Relaxed structures: TaPd3

In TaPd3, one Pd atom in 27 (site 1 of 2) was replaced by Si, Ti or V. All runs used one cell of 36 atoms, in which the atoms and the lattice relaxed.

Si substituting for Pd (site 1 of 2) in TaPd3 (I4/mmm), 1 in 27, relaxed in r2SCAN:
{"group": "I4/mmm", "cell": {"a": 11.679, "c": 7.999}, "sites": [["Pd", "4d", 0, 0.5, 0.25], ["Pd", "8h", 0.1661, 0.1661, 0], ["Pd", "8j", 0, 0.3352, 0.5], ["Pd", "16k", 0.1667, 0.3333, 0.25], ["Pd", "16n", 0, 0.1659, 0.2517], ["Si", "2b", 0, 0, 0.5], ["Ta", "2a", 0, 0, 0], ["Ta", "8h", 0.169, 0.169, 0.5], ["Ta", "8i", 0, 0.3328, 0]]}

Si substituting for Pd (site 1 of 2) in TaPd3 (I4/mmm), 1 in 27, relaxed in PBEsol:
{"group": "I4/mmm", "cell": {"a": 11.622, "c": 7.946}, "sites": [["Pd", "4d", 0, 0.5, 0.25], ["Pd", "8h", 0.166, 0.166, 0], ["Pd", "8j", 0, 0.3349, 0.5], ["Pd", "16k", 0.1667, 0.3333, 0.25], ["Pd", "16n", 0, 0.1659, 0.2519], ["Si", "2b", 0, 0, 0.5], ["Ta", "2a", 0, 0, 0], ["Ta", "8h", 0.1692, 0.1692, 0.5], ["Ta", "8i", 0, 0.333, 0]]}

Si substituting for Pd (site 1 of 2) in TaPd3 (I4/mmm), 1 in 27, relaxed in HSE06:
{"group": "I4/mmm", "cell": {"a": 11.662, "c": 7.981}, "sites": [["Pd", "4d", 0, 0.5, 0.25], ["Pd", "8h", 0.1658, 0.1658, 0], ["Pd", "8j", 0, 0.3354, 0.5], ["Pd", "16k", 0.1667, 0.3333, 0.25], ["Pd", "16n", 0, 0.1658, 0.2524], ["Si", "2b", 0, 0, 0.5], ["Ta", "2a", 0, 0, 0], ["Ta", "8h", 0.1698, 0.1698, 0.5], ["Ta", "8i", 0, 0.3329, 0]]}

Si substituting for Pd (site 1 of 2) in TaPd3 (I4/mmm), 1 in 27, relaxed in HISS:
{"group": "I4/mmm", "cell": {"a": 11.639, "c": 7.96}, "sites": [["Pd", "4d", 0, 0.5, 0.25], ["Pd", "8h", 0.1657, 0.1657, 0], ["Pd", "8j", 0, 0.3356, 0.5], ["Pd", "16k", 0.1667, 0.3333, 0.25], ["Pd", "16n", 0, 0.1657, 0.253], ["Si", "2b", 0, 0, 0.5], ["Ta", "2a", 0, 0, 0], ["Ta", "8h", 0.17, 0.17, 0.5], ["Ta", "8i", 0, 0.3328, 0]]}

Ti substituting for Pd (site 1 of 2) in TaPd3 (I4/mmm), 1 in 27, relaxed in r2SCAN:
{"group": "I4/mmm", "cell": {"a": 11.72, "c": 7.99}, "sites": [["Pd", "4d", 0, 0.5, 0.25], ["Pd", "8h", 0.1645, 0.1645, 0], ["Pd", "8j", 0, 0.3329, 0.5], ["Pd", "16k", 0.1662, 0.3338, 0.25], ["Pd", "16n", 0, 0.1649, 0.2533], ["Ta", "2a", 0, 0, 0], ["Ta", "8h", 0.171, 0.171, 0.5], ["Ta", "8i", 0, 0.3359, 0], ["Ti", "2b", 0, 0, 0.5]]}

Ti substituting for Pd (site 1 of 2) in TaPd3 (I4/mmm), 1 in 27, relaxed in PBEsol:
{"group": "I4/mmm", "cell": {"a": 11.659, "c": 7.938}, "sites": [["Pd", "4d", 0, 0.5, 0.25], ["Pd", "8h", 0.1647, 0.1647, 0], ["Pd", "8j", 0, 0.3329, 0.5], ["Pd", "16k", 0.1662, 0.3338, 0.25], ["Pd", "16n", 0, 0.1648, 0.2532], ["Ta", "2a", 0, 0, 0], ["Ta", "8h", 0.1708, 0.1708, 0.5], ["Ta", "8i", 0, 0.3356, 0], ["Ti", "2b", 0, 0, 0.5]]}

Ti substituting for Pd (site 1 of 2) in TaPd3 (I4/mmm), 1 in 27, relaxed in HSE06:
{"group": "I4/mmm", "cell": {"a": 11.696, "c": 7.984}, "sites": [["Pd", "4d", 0, 0.5, 0.25], ["Pd", "8h", 0.1644, 0.1644, 0], ["Pd", "8j", 0, 0.3329, 0.5], ["Pd", "16k", 0.1662, 0.3338, 0.25], ["Pd", "16n", 0, 0.1648, 0.2534], ["Ta", "2a", 0, 0, 0], ["Ta", "8h", 0.1713, 0.1713, 0.5], ["Ta", "8i", 0, 0.336, 0], ["Ti", "2b", 0, 0, 0.5]]}

Ti substituting for Pd (site 1 of 2) in TaPd3 (I4/mmm), 1 in 27, relaxed in HISS:
{"group": "I4/mmm", "cell": {"a": 11.672, "c": 7.97}, "sites": [["Pd", "4d", 0, 0.5, 0.25], ["Pd", "8h", 0.1645, 0.1645, 0], ["Pd", "8j", 0, 0.3328, 0.5], ["Pd", "16k", 0.1662, 0.3338, 0.25], ["Pd", "16n", 0, 0.1649, 0.2531], ["Ta", "2a", 0, 0, 0], ["Ta", "8h", 0.1716, 0.1716, 0.5], ["Ta", "8i", 0, 0.3361, 0], ["Ti", "2b", 0, 0, 0.5]]}

V substituting for Pd (site 1 of 2) in TaPd3 (I4/mmm), 1 in 27, spin-polarized, relaxed in r2SCAN:
{"group": "I4/mmm", "cell": {"a": 11.691, "c": 8.0}, "sites": [["Pd", "4d", 0, 0.5, 0.25], ["Pd", "8h", 0.1654, 0.1654, 0], ["Pd", "8j", 0, 0.3332, 0.5], ["Pd", "16k", 0.1664, 0.3336, 0.25], ["Pd", "16n", 0, 0.1646, 0.2516], ["Ta", "2a", 0, 0, 0], ["Ta", "8h", 0.1672, 0.1672, 0.5], ["Ta", "8i", 0, 0.3354, 0], ["V", "2b", 0, 0, 0.5]]}

V substituting for Pd (site 1 of 2) in TaPd3 (I4/mmm), 1 in 27, spin-polarized, relaxed in PBEsol:
{"group": "I4/mmm", "cell": {"a": 11.628, "c": 7.947}, "sites": [["Pd", "4d", 0, 0.5, 0.25], ["Pd", "8h", 0.1656, 0.1656, 0], ["Pd", "8j", 0, 0.3332, 0.5], ["Pd", "16k", 0.1663, 0.3337, 0.25], ["Pd", "16n", 0, 0.1645, 0.2515], ["Ta", "2a", 0, 0, 0], ["Ta", "8h", 0.1666, 0.1666, 0.5], ["Ta", "8i", 0, 0.3352, 0], ["V", "2b", 0, 0, 0.5]]}

V substituting for Pd (site 1 of 2) in TaPd3 (I4/mmm), 1 in 27, spin-polarized, relaxed in HSE06:
{"group": "I4/mmm", "cell": {"a": 11.669, "c": 7.992}, "sites": [["Pd", "4d", 0, 0.5, 0.25], ["Pd", "8h", 0.1652, 0.1652, 0], ["Pd", "8j", 0, 0.333, 0.5], ["Pd", "16k", 0.1664, 0.3336, 0.25], ["Pd", "16n", 0, 0.1646, 0.252], ["Ta", "2a", 0, 0, 0], ["Ta", "8h", 0.1682, 0.1682, 0.5], ["Ta", "8i", 0, 0.3356, 0], ["V", "2b", 0, 0, 0.5]]}

V substituting for Pd (site 1 of 2) in TaPd3 (I4/mmm), 1 in 27, spin-polarized, relaxed in HISS:
{"group": "I4/mmm", "cell": {"a": 11.65, "c": 7.973}, "sites": [["Pd", "4d", 0, 0.5, 0.25], ["Pd", "8h", 0.1652, 0.1652, 0], ["Pd", "8j", 0, 0.3329, 0.5], ["Pd", "16k", 0.1664, 0.3336, 0.25], ["Pd", "16n", 0, 0.1647, 0.2521], ["Ta", "2a", 0, 0, 0], ["Ta", "8h", 0.169, 0.169, 0.5], ["Ta", "8i", 0, 0.3357, 0], ["V", "2b", 0, 0, 0.5]]}
